Computed properties of Sr3CaSiGeO8 (C2)

This crystal was built from Sr2GeO4 (Fddd) by replacing 50% of the Ge by Si in an ordered pattern, then replacing 25% of the Sr by Ca in an ordered pattern.

Our DFT code relaxed the cell in HSE06, with our DFT code's soft PAW datasets, plane waves to 420 eV, Gaussian smearing of 0.02 eV, and energies, forces and stresses corrected to twice the k-points along each axis by r2SCAN's change. A copy was also relaxed with r2SCAN (our DFT code) and the machine-learned potential MACE-MPA-0.

Computing times, on virtual CPUs of a shared AMD EPYC server
Method | k-points | One run
HSE06 (our DFT code) | 3×3×3 | 84 s on 1 CPU
r2SCAN (our DFT code) | 5×5×5 | 2 min on 1 CPU
r2SCAN+D3(BJ) (our DFT code) | 5×5×5 | 79 s on 1 CPU
HISS (our DFT code) | 3×3×3 | 98 s on 1 CPU
HSE06+BSE (VASP) | 4×4×4 | not given
MACE-MPA-0 | n/a | under 1 s on 1 CPU
One run is the wall time to compute the 14-atom cell from scratch, at fixed geometry with those k-points, plus any analysis of its bands, orbitals and charges, which differs between methods. Semilocal runs correct the energies, forces and stresses of HSE06 (our DFT code) and HISS (our DFT code) for a coarse k-mesh, and a single run's time leaves them out. The time of a method with +BSE in its name includes its semilocal bands and screening, but not the run whose gap it borrows.

The HSE06 k-mesh is coarse, which can put its gap about 0.05 eV off.

Band gap (eV): HSE06 gives 5.40, r2SCAN gives 4.35
Formation energy (eV/atom): HSE06 gives −2.831, r2SCAN gives −2.988, MACE-MPA-0 gives −2.910
Volume per atom (Å³): HSE06 gives 15.10, r2SCAN gives 15.04, MACE-MPA-0 gives 15.66
Bulk modulus (GPa): MACE-MPA-0 gives 80

In HSE06 the gap is indirect. Excitons were added by the Bethe-Salpeter equation (HSE06+BSE, in VASP), on PBEsol bands moved rigidly to the gap of HSE06. The equation's k-mesh and limited bands can put its refractive index 5% off, or 10% near the absorption edge. HSE06's gap is often 1 to 3 eV too narrow in a wide-gap crystal, and about 1 eV in a thin film, which puts the excitons too low by as much, and an index up to 15% too high. In HSE06+BSE, the mean refractive index at 589 nm is 1.83.

At 0 K, HSE06 finds no imaginary vibration at the zone centre. Its HSE06 energy of mixing from Sr4SiGeO8 and Ca4SiGeO8 in the F222 structure is +9 meV/atom.

data_Sr3CaSiGeO8
_symmetry_space_group_name_H-M 'C2'
_symmetry_Int_Tables_number 5
_cell_length_a 6.452
_cell_length_b 10.244
_cell_length_c 7.156
_cell_angle_alpha 90
_cell_angle_beta 116.66
_cell_angle_gamma 90
loop_
_atom_site_label
_atom_site_fract_x
_atom_site_fract_y
_atom_site_fract_z
O1 0.2326 0.3925 0.1358
O2 0.2108 0.3555 0.6376
O3 0.4233 0.1034 0.1537
O4 0.0942 0.1538 0.3735
Si1 0 0.2534 0.5
Ge1 0 0.4984 0
Ca1 0 0.557 0.5
Sr1 0 0.1822 0
Sr2 0 0.937 0.5
Sr3 0 0.8116 0